Relaxed structures: In2GaAs2Sb

Films of In2GaAs2Sb with (010) faces were cut to different thicknesses. Each has the bulk's composition, and bare surfaces. Indices refer to the conventional cell of the ordered crystal (Imm2). The in-plane lattice was held at the bulk's, and all atoms relaxed.

The (010) surface of In2GaAs2Sb (Imm2), 6.4 Å film, relaxed in r2SCAN (VASP):
6
Lattice="4.3298 0 0 0 6.1288 0 0 0 17.4307" pbc="T T F"
As 0 0.131 6.418
In 2.165 4.863 6.897
Ga 0 1.108 8.715
Sb 2.165 2.694 8.715
In 2.165 4.863 10.534
As 0 0.131 11.013

The (010) surface of In2GaAs2Sb (Imm2), 6.4 Å film, relaxed in PBEsol (VASP):
6
Lattice="4.3161 0 0 0 6.1081 0 0 0 17.4307" pbc="T T F"
As 0 0.14 6.414
In 2.158 4.852 6.923
Ga 0 1.085 8.715
Sb 2.158 2.674 8.715
In 2.158 4.852 10.508
As 0 0.14 11.017

The (010) surface of In2GaAs2Sb (Imm2), 19.3 Å film, relaxed in r2SCAN (VASP):
18
Lattice="4.3298 0 0 0 6.1288 0 0 0 30.2944" pbc="T T F"
As 0 0.226 6.379
In 2.165 5.007 6.967
Ga 0 1.301 8.601
Sb 2.165 2.834 8.721
As 0 0.015 10.736
In 2.165 4.612 10.942
In 0 1.534 12.91
As 2.165 3.06 13.081
Ga 2.165 4.398 15.147
Sb 0 5.925 15.147
As 2.165 3.06 17.213
In 0 1.534 17.385
In 2.165 4.612 19.353
As 0 0.015 19.558
Sb 2.165 2.834 21.574
Ga 0 1.301 21.694
In 2.165 5.007 23.328
As 0 0.226 23.915

The (010) surface of In2GaAs2Sb (Imm2), 19.3 Å film, relaxed in PBEsol (VASP):
18
Lattice="4.3161 0 0 0 6.1081 0 0 0 30.2944" pbc="T T F"
As 0 0.225 6.398
In 2.158 4.992 7.021
Ga 0 1.289 8.619
Sb 2.158 2.817 8.755
As 0 0.014 10.751
In 2.158 4.598 10.959
In 0 1.531 12.915
As 2.158 3.05 13.089
Ga 2.158 4.392 15.147
Sb 0 5.913 15.147
As 2.158 3.05 17.205
In 0 1.531 17.379
In 2.158 4.598 19.336
As 0 0.014 19.543
Sb 2.158 2.817 21.539
Ga 0 1.289 21.676
In 2.158 4.992 23.273
As 0 0.225 23.897
